Relaxed structures: VWN2

Hydrostatic pressure was applied to VWN2. The atoms and the lattice relaxed at each pressure.

VWN2 (Pmm2), relaxed in PBEsol (VASP):
{"group": "Pmm2", "cell": {"a": 2.745, "b": 2.801, "c": 4.826}, "sites": [["N", "1a", 0, 0, 0.6605], ["N", "1b", 0, 0.5, 0.1738], ["V", "1d", 0.5, 0.5, 0.5035], ["W", "1c", 0.5, 0, 0.9955]]}

VWN2 (Pmm2), at 2.5 GPa, relaxed in PBEsol (VASP):
{"group": "Pmm2", "cell": {"a": 2.74, "b": 2.794, "c": 4.814}, "sites": [["N", "1a", 0, 0, 0.6603], ["N", "1b", 0, 0.5, 0.174], ["V", "1d", 0.5, 0.5, 0.5034], ["W", "1c", 0.5, 0, 0.9956]]}

VWN2 (Pmm2), at 5 GPa, relaxed in PBEsol (VASP):
{"group": "Pmm2", "cell": {"a": 2.736, "b": 2.788, "c": 4.802}, "sites": [["N", "1a", 0, 0, 0.66], ["N", "1b", 0, 0.5, 0.1743], ["V", "1d", 0.5, 0.5, 0.5034], ["W", "1c", 0.5, 0, 0.9957]]}

VWN2 (Pmm2), at 10 GPa, relaxed in PBEsol (VASP):
{"group": "Pmm2", "cell": {"a": 2.727, "b": 2.775, "c": 4.781}, "sites": [["N", "1a", 0, 0, 0.6595], ["N", "1b", 0, 0.5, 0.1748], ["V", "1d", 0.5, 0.5, 0.5033], ["W", "1c", 0.5, 0, 0.9958]]}

VWN2 (Pmm2), at 10 GPa, relaxed in r2SCAN (VASP):
{"group": "Pmm2", "cell": {"a": 2.737, "b": 2.787, "c": 4.805}, "sites": [["N", "1a", 0, 0, 0.6606], ["N", "1b", 0, 0.5, 0.1736], ["V", "1d", 0.5, 0.5, 0.5036], ["W", "1c", 0.5, 0, 0.9956]]}
